Crystal record: PbMg4SeTe4 (R3m)

This crystal was built from PbCd4SeTe4 (R3m; itself made from CdTe by substitution) by replacing Cd by Mg.

How was it computed?
We optimised the atoms and lattice with plane-wave PBEsol in VASP, keeping the symmetry. We then ran r2SCAN (VASP) on the result. For comparison we relaxed it with the machine-learned potential MACE-MPA-0.

Computing times, on virtual CPUs of a shared Intel Xeon server
Method | k-points | One run
PBEsol (VASP) | 8×8×8 | 4.6 min on 2 CPUs
r2SCAN (VASP) | 8×8×8 | 53 min on 2 CPUs
MACE-MPA-0 | n/a | under 1 s on 1 CPU
One run is the wall time to compute the 10-atom cell from scratch, at fixed geometry with those k-points, plus any analysis of its bands, orbitals and charges, which differs between methods.

A machine-learned potential finds that this structure, once disturbed, distorts and gains at least 24 meV per atom. Spin-orbit coupling is left out of the properties listed below, though the crystal holds Pb and Te.

Where are the atoms?
The crystal is trigonal (R3m). Its primitive cell in JSON:
{"lattice_angstrom": [[4.4939, 0.0, 0.0], [-2.2469, -3.8918, 0.0], [0.0, 2.5945, -19.3775]], "species": ["Se", "Mg", "Mg", "Mg", "Mg", "Te", "Te", "Te", "Te", "Pb"], "fractional": [[0.8545, 0.709, 0.5636], [0.9941, 0.9882, 0.9822], [0.81, 0.62, 0.43], [0.1983, 0.3966, 0.595], [0.5963, 0.1926, 0.7889], [0.0424, 0.0849, 0.1273], [0.4596, 0.9192, 0.3788], [0.2467, 0.4935, 0.7402], [0.6447, 0.2894, 0.9342], [0.4033, 0.8066, 0.2099]]}

What does the calculation predict?
Property | PBEsol | MACE-MPA-0 | r2SCAN
Band gap (eV) | 1.35 | n/a | 1.64
Formation energy (eV/atom) | −0.728 | −0.813 | n/a
Volume per atom (Å³) | 33.89 | 35.27 | n/a

In PBEsol the gap is indirect; the valence edge is mainly Te p; the conduction edge is mainly Pb p and Te p.

What is known of its stability?
At 0 K, MACE-MPA-0 finds a vibration that is very soft or unstable.